Relaxed structures: SnWMoS6

One point defect at a time was put into a sheet of SnWMoS6: S vacancy (next to 1 Mo and 2 Sn); Sn-on-S antisite (next to 2 Mo and 1 W); S vacancy (next to 1 Sn and 2 W). The perfect cell has 27 atoms. Its lattice was held, and the atoms relaxed.

A sheet of SnWMoS6, relaxed in r2SCAN:
27
Lattice="-9.9194 0 0 4.9597 -8.8065 0 0 0 16.2648" pbc="T T F"
S -6.613 -3.897 6.535
S -3.306 -3.897 6.535
S 0 -3.897 6.535
S -8.266 -1.188 6.549
S -4.96 -1.188 6.549
S -1.653 -1.188 6.549
S -4.96 -6.655 6.606
S -1.653 -6.655 6.606
S 1.653 -6.655 6.606
W -6.613 -5.644 8.121
W -3.306 -5.644 8.121
W 0 -5.644 8.121
Mo -4.96 -3.112 8.121
Mo -1.653 -3.112 8.121
Mo 1.653 -3.112 8.121
Sn -6.613 -0.057 8.121
Sn -3.306 -0.057 8.121
Sn 0 -0.057 8.121
S -4.96 -6.655 9.635
S -1.653 -6.655 9.635
S 1.653 -6.655 9.635
S -6.613 -3.897 9.706
S -3.306 -3.897 9.706
S 0 -3.897 9.706
S -8.266 -1.188 9.692
S -4.96 -1.188 9.692
S -1.653 -1.188 9.692

A sheet of SnWMoS6, relaxed in PBEsol:
27
Lattice="-9.8047 0 0 4.9024 -8.7537 0 0 0 16.2648" pbc="T T F"
S -6.536 -3.867 6.532
S -3.268 -3.867 6.532
S 0 -3.867 6.532
S -8.171 -1.215 6.548
S -4.902 -1.215 6.548
S -1.634 -1.215 6.548
S -4.902 -6.598 6.603
S -1.634 -6.598 6.603
S 1.634 -6.598 6.603
W -6.536 -5.608 8.121
W -3.268 -5.608 8.121
W 0 -5.608 8.121
Mo -4.902 -3.087 8.121
Mo -1.634 -3.087 8.121
Mo 1.634 -3.087 8.121
Sn -6.536 -0.046 8.121
Sn -3.268 -0.046 8.121
Sn 0 -0.046 8.121
S -4.902 -6.598 9.638
S -1.634 -6.598 9.638
S 1.634 -6.598 9.638
S -6.536 -3.867 9.709
S -3.268 -3.867 9.709
S 0 -3.867 9.709
S -8.171 -1.215 9.693
S -4.902 -1.215 9.693
S -1.634 -1.215 9.693

A neutral S vacancy (next to 1 Mo and 2 Sn) in a sheet of SnWMoS6, 27-atom cell, spin-polarized, relaxed in r2SCAN:
26
Lattice="-9.9194 0 0 4.9597 -8.8065 0 0 0 16.2648" pbc="T T F"
S -1.63 -6.597 6.521
S 1.63 -6.597 6.521
S -6.621 -3.935 6.494
S -3.298 -3.935 6.494
S -8.247 -1.217 6.526
S -1.672 -1.217 6.526
S -4.96 -6.718 6.585
S 0 -3.857 6.564
S -4.96 -1.103 7.196
Sn -1.861 -8.602 8.051
Sn 1.861 -8.602 8.051
W -6.599 -5.702 8.083
W -3.32 -5.702 8.083
W 0 -5.67 8.081
Mo -4.96 -3.301 8.095
Mo -1.703 -3.093 8.104
Mo 1.703 -3.093 8.104
Sn 0 -0.12 8.163
S -4.96 -6.716 9.612
S -1.622 -6.634 9.628
S 1.622 -6.634 9.628
S 0 -3.876 9.638
S -6.606 -3.947 9.7
S -3.314 -3.947 9.7
S -8.108 -1.222 9.696
S -1.812 -1.222 9.696

A neutral S vacancy (next to 1 Mo and 2 Sn) in a sheet of SnWMoS6, 27-atom cell, spin-polarized, relaxed in PBEsol (doubtful):
26
Lattice="-9.8047 0 0 4.9024 -8.7537 0 0 0 16.2648" pbc="T T F"
S -1.622 -6.52 6.513
S 1.622 -6.52 6.513
S -6.494 -3.933 6.525
S -3.311 -3.933 6.525
S -8.125 -1.266 6.511
S -1.68 -1.266 6.511
S -4.902 -6.654 6.595
S 0 -3.833 6.57
S -4.902 -1.117 7.16
Sn -1.848 -8.519 8.039
Sn 1.848 -8.519 8.039
W -6.523 -5.69 8.112
W -3.282 -5.69 8.112
W 0 -5.644 8.083
Mo -4.902 -3.205 8.128
Mo -1.705 -3.07 8.098
Mo 1.705 -3.07 8.098
Sn 0 -0.115 8.128
S -4.902 -6.668 9.626
S -1.6 -6.578 9.645
S 1.6 -6.578 9.645
S 0 -3.848 9.627
S -6.518 -3.925 9.699
S -3.286 -3.925 9.699
S -8.004 -1.248 9.67
S -1.801 -1.248 9.67

A neutral Sn-on-S antisite (next to 2 Mo and 1 W) in a sheet of SnWMoS6, 27-atom cell, relaxed in r2SCAN:
27
Lattice="-9.9194 0 0 4.9597 -8.8065 0 0 0 16.2648" pbc="T T F"
S -6.635 -3.924 6.439
S 0.022 -3.924 6.439
S -3.306 -3.843 6.519
S -8.266 -1.173 6.465
S 1.653 -6.737 6.574
S -4.916 -6.616 6.559
S -1.697 -6.616 6.559
S -4.944 -1.189 6.628
S -1.669 -1.189 6.628
Sn -4.944 -8.783 8.034
Sn -1.669 -8.783 8.034
W -6.634 -5.666 8.039
W 0.021 -5.666 8.039
Mo -5.032 -3.168 8.041
Mo -1.581 -3.168 8.041
Mo 1.653 -3.119 8.044
W -3.306 -5.568 8.109
Sn -3.306 -0.09 8.288
S 1.653 -6.668 9.617
S -4.922 -6.519 9.606
S -1.691 -6.519 9.606
S -6.659 -3.95 9.641
S 0.046 -3.95 9.641
S -8.266 -1.201 9.587
S -4.939 -1.467 9.766
S -1.674 -1.467 9.766
Sn -3.306 -3.533 10.545

A neutral Sn-on-S antisite (next to 2 Mo and 1 W) in a sheet of SnWMoS6, 27-atom cell, relaxed in PBEsol:
27
Lattice="-9.8047 0 0 4.9024 -8.7537 0 0 0 16.2648" pbc="T T F"
S -6.558 -3.889 6.446
S 0.022 -3.889 6.446
S -3.268 -3.843 6.473
S -8.171 -1.181 6.509
S 1.634 -6.673 6.571
S -4.862 -6.582 6.563
S -1.674 -6.582 6.563
S -4.882 -1.22 6.611
S -1.654 -1.22 6.611
W -6.545 -5.638 8.038
W 0.009 -5.638 8.038
Mo -4.946 -3.132 8.015
Mo -1.591 -3.132 8.015
Sn -4.902 -8.723 8.102
Sn -1.635 -8.723 8.102
W -3.268 -5.549 8.083
Mo 1.634 -3.078 8.059
Sn -3.268 -0.041 8.277
S 1.634 -6.576 9.621
S -4.86 -6.443 9.619
S -1.677 -6.443 9.619
S -6.559 -3.912 9.623
S 0.022 -3.912 9.623
S -8.171 -1.261 9.628
S -4.879 -1.472 9.747
S -1.658 -1.472 9.747
Sn -3.268 -3.583 10.508

A neutral S vacancy (next to 1 Sn and 2 W) in a sheet of SnWMoS6, 27-atom cell, relaxed in r2SCAN:
26
Lattice="-9.9194 0 0 4.9597 -8.8065 0 0 0 16.2648" pbc="T T F"
S -8.156 -1.154 6.41
S -1.764 -1.154 6.41
S -6.607 -3.866 6.458
S -3.313 -3.866 6.458
S 0 -3.893 6.489
S -4.96 -1.136 6.501
S -1.684 -6.598 6.55
S 1.684 -6.598 6.55
Sn -1.653 -8.773 8.062
Sn 1.653 -8.773 8.062
S -4.96 -7.124 8.064
W 0 -5.643 8.059
W -6.577 -5.523 8.06
W -3.343 -5.523 8.06
Mo -4.96 -3.066 8.061
Mo -1.663 -3.066 8.062
Mo 1.663 -3.066 8.062
Sn 0 -0.772 8.066
S -1.684 -6.598 9.569
S 1.684 -6.598 9.569
S 0 -3.896 9.633
S -4.96 -1.137 9.622
S -6.606 -3.868 9.663
S -3.313 -3.868 9.663
S -8.154 -1.157 9.718
S -1.766 -1.157 9.718

A neutral S vacancy (next to 1 Sn and 2 W) in a sheet of SnWMoS6, 27-atom cell, relaxed in PBEsol:
26
Lattice="-9.8047 0 0 4.9024 -8.7537 0 0 0 16.2648" pbc="T T F"
S -8.045 -1.18 6.408
S -1.76 -1.18 6.408
S -1.665 -6.532 6.545
S 1.665 -6.532 6.545
S 0 -3.853 6.49
S -6.532 -3.833 6.456
S -3.273 -3.833 6.456
S -4.902 -1.168 6.5
Sn -1.629 -8.701 8.061
Sn 1.629 -8.701 8.061
S -4.902 -7.091 8.064
W 0 -5.602 8.058
W -6.503 -5.49 8.057
W -3.301 -5.49 8.057
Mo -4.902 -3.045 8.059
Mo -1.652 -3.039 8.062
Mo 1.652 -3.039 8.062
Sn 0 -0.78 8.074
S -1.665 -6.533 9.571
S 1.665 -6.533 9.571
S 0 -3.858 9.633
S -4.902 -1.171 9.62
S -6.53 -3.838 9.663
S -3.275 -3.838 9.663
S -8.038 -1.186 9.725
S -1.766 -1.186 9.725
